Crystal record: AgSbS3 (Cmcm)

AgSbS3 was built from AgNbSe3 (Cmcm) by replacing Nb by Sb, then replacing Se by S.

Method
We optimised the atoms and lattice with plane-wave r2SCAN in our DFT code, keeping the symmetry. We then ran the hybrid HSE06 (VASP) on the result. For comparison we relaxed it with PBEsol (our DFT code) and the machine-learned potential MACE-MPA-0.

Computing times, on virtual CPUs of a shared AMD EPYC server
Method | k-points | One run
r2SCAN (our DFT code) | 8×8×4 | 83 s on 1 CPU
PBEsol (our DFT code) | 8×8×4 | 61 s on 1 CPU
r2SCAN+D4+SOC (our DFT code) | 8×8×4 | 78 s on 4 CPUs
mBEEF (VASP) | 8×8×4 | not given
HSE06 (VASP) | 5×5×2 | not given
MACE-MPA-0 | n/a | under 1 s on 1 CPU
One run is the wall time to compute the 10-atom cell from scratch, at fixed geometry with those k-points, plus any analysis of its bands, orbitals and charges, which differs between methods.

A machine-learned potential finds that this structure, once disturbed, distorts and gains at least 5 meV per atom. Spin-orbit coupling is left out of the properties listed below, though the crystal holds Sb. The formation energy's elemental references include the S8 molecule.

Structure
Orthorhombic, Cmcm (No. 63), with a = 3.880 Å, b = 13.704 Å, c = 8.382 Å
S 4c (0, 0.1099, 1/4), 8f (0, 0.3774, 0.126)
Sb 4c (0, 0.7382, 1/4)
Ag 4a (0, 0, 0)

Ag has 6 S at 2.58 to 2.78 Å; Sb has 6 S at 2.62 to 2.91 Å.

Properties
Property | Method and value
Band gap (eV) | r2SCAN gives 0.00, HSE06 gives 0.28, PBEsol gives 0.00
Formation energy (eV/atom) | r2SCAN gives −0.075, PBEsol gives −0.072, MACE-MPA-0 gives −0.018
Volume per atom (Å³) | r2SCAN gives 22.29, PBEsol gives 21.08, MACE-MPA-0 gives 22.56
Bulk modulus (GPa) | PBEsol gives 62
Shear modulus (GPa) | PBEsol gives 17
Debye temperature from elasticity (K) | PBEsol gives 223

It has no band gap in r2SCAN.

Stability
At 0 K, r2SCAN finds it unstable, with imaginary vibration at the zone centre (down to 68i cm⁻¹), though PBEsol finds no imaginary vibration at the zone centre.